Orthorhombic Rb2LiTe3 from first principles

This crystal was modelled from Na2LiS3 (Amm2; itself made from NaS by substitution) by replacing S by Te, then replacing Na by Rb.

VASP relaxed the cell in PBEsol, with PBE PAW potentials (Li_sv, Rb_sv, Te), a 520 eV cutoff, Gaussian smearing of 0.1 eV. A copy was also relaxed with the machine-learned potential PET-OMat-S.

Computing times, on virtual CPUs of a shared server
Method | k-points | One run
PBEsol (VASP) | 6×5×5 | 2.8 min on 6 CPUs
PET-OMat-S | n/a | under 1 s on 1 CPU
One run is the wall time to compute the 12-atom cell from scratch, at fixed geometry with those k-points, plus any analysis of its bands, orbitals and charges, which differs between methods.

An atom moved by 1.3 Å as the cell relaxed, so its bonds may not be those that it was built with. The cell's proportions changed by 25% as it relaxed. A machine-learned potential finds that this structure, once disturbed, distorts and gains at least 34 meV per atom. The density of states is a broadened average over interpolated bands, and can be 20% or more from the value at the Fermi level itself. The orbitals' densities at the program's own Fermi level add up to more than the PBEsol density of states. Two such values in three are over 10% too low, and some by half.

The crystal is orthorhombic (Cmcm). Its primitive cell in extended XYZ format, in Å:
12
Lattice="6.1459 0 0 0 -7.784 -5.1502 0 7.784 -5.1502" pbc="T T T"
Li 0 0 -4.538
Li 3.073 0 -5.762
Rb 0 -2.625 -8.457
Rb 0 2.625 -8.457
Rb 3.073 2.625 -1.843
Rb 3.073 -2.625 -1.843
Te 1.536 0 0
Te 4.609 0 0
Te 1.536 -2.306 -5.15
Te 4.609 -2.306 -5.15
Te 4.609 2.306 -5.15
Te 1.536 2.306 -5.15

Property | Method and value
Formation energy (eV/atom) | PBEsol gives −0.723, PET-OMat-S gives −0.760
Volume per atom (Å³) | PBEsol gives 41.06, PET-OMat-S gives 44.46
Bulk modulus (GPa) | PET-OMat-S gives 13
Density of states within 0.4 eV of E_F (states/eV per atom) | PBEsol gives 0.42

It has no band gap in PBEsol, and the states at the Fermi level are mainly Te p.

At 0 K, PET-OMat-S finds it unstable, with imaginary vibration at the zone centre (down to 160i cm⁻¹).